Relaxed structures: PrCuO3

Shear strain was applied to PrCuO3 between [11-20] and [0001]. The strain is the decrease of the right angle between them, in hundredths of a radian. Only the atoms relaxed in the strained cells.

PrCuO3 (R-3c), +1.12% shear strain between [11-20] and [0001], spin-polarized, relaxed in PBEsol (VASP):
{"group": "P-1", "cell": {"a": 5.269, "b": 5.294, "c": 5.318, "alpha": 62.25, "beta": 62.41, "gamma": 62.57}, "sites": [["Cu", "1a", 0, 0, 0], ["Cu", "1h", 0.5, 0.5, 0.5], ["O", "2i", 0.1551, 0.345, 0.7479], ["O", "2i", 0.2509, 0.8425, 0.6574], ["O", "2i", 0.344, 0.7529, 0.1557], ["Pr", "2i", 0.2504, 0.2491, 0.2506]]}

PrCuO3 (R-3c), +2.25% shear strain between [11-20] and [0001], spin-polarized, relaxed in PBEsol (VASP):
{"group": "P-1", "cell": {"a": 5.244, "b": 5.294, "c": 5.343, "alpha": 62.08, "beta": 62.41, "gamma": 62.73}, "sites": [["Cu", "1a", 0, 0, 0], ["Cu", "1h", 0.5, 0.5, 0.5], ["O", "2i", 0.1542, 0.3459, 0.7464], ["O", "2i", 0.2515, 0.8415, 0.6582], ["O", "2i", 0.3442, 0.7547, 0.1554], ["Pr", "2i", 0.2507, 0.2484, 0.2511]]}

PrCuO3 (R-3c), +3.38% shear strain between [11-20] and [0001], spin-polarized, relaxed in PBEsol (VASP):
{"group": "P-1", "cell": {"a": 5.22, "b": 5.294, "c": 5.368, "alpha": 61.92, "beta": 62.4, "gamma": 62.89}, "sites": [["Cu", "1a", 0, 0, 0], ["Cu", "1h", 0.5, 0.5, 0.5], ["O", "2i", 0.1536, 0.3462, 0.7478], ["O", "2i", 0.2524, 0.8414, 0.6578], ["O", "2i", 0.3438, 0.7545, 0.1557], ["Pr", "2i", 0.251, 0.2484, 0.2507]]}
